Relaxed structures: SnP2S6

Biaxial strain was applied to a sheet of SnP2S6 in its plane. Positive strain is tensile. Only the atoms relaxed in the strained cells.

A sheet of SnP2S6, relaxed in PBE (GPAW):
9
Lattice="6.137 0 0 -3.0685 5.3148 0 0 0 16.3153" pbc="T T F"
S 3.964 0.02 6.47
S 1.104 1.872 6.47
S 4.138 3.422 6.47
P 3.068 1.772 7.037
Sn 0 3.543 8.157
P 3.068 1.772 9.278
S 2.173 0.02 9.844
S 5.033 1.872 9.844
S 1.999 3.422 9.844

A sheet of SnP2S6, +1% biaxial strain in its plane, relaxed in PBE (GPAW):
9
Lattice="6.1988 0 0 -3.0994 5.3683 0 0 0 16.3153" pbc="T T F"
S 3.97 0.022 6.468
S 1.134 1.919 6.468
S 4.194 3.427 6.468
P 3.099 1.789 7.036
Sn 0 3.579 8.157
P 3.099 1.789 9.278
S 2.228 0.022 9.846
S 5.065 1.919 9.846
S 2.005 3.427 9.846

A sheet of SnP2S6, +2% biaxial strain in its plane, relaxed in PBE (GPAW):
9
Lattice="6.2602 0 0 -3.1301 5.4215 0 0 0 16.3153" pbc="T T F"
S 3.976 0.025 6.466
S 1.164 1.966 6.466
S 4.25 3.431 6.466
P 3.13 1.807 7.036
Sn 0 3.614 8.157
P 3.13 1.807 9.278
S 2.284 0.025 9.849
S 5.096 1.966 9.849
S 2.01 3.431 9.849

A sheet of SnP2S6, +4% biaxial strain in its plane, relaxed in PBE (GPAW):
9
Lattice="6.3829 0 0 -3.1915 5.5278 0 0 0 16.3153" pbc="T T F"
S 3.985 0.031 6.459
S 1.226 2.061 6.459
S 4.364 3.436 6.459
P 3.191 1.843 7.034
Sn 0 3.685 8.157
P 3.191 1.843 9.28
S 2.398 0.031 9.855
S 5.157 2.061 9.855
S 2.019 3.436 9.855
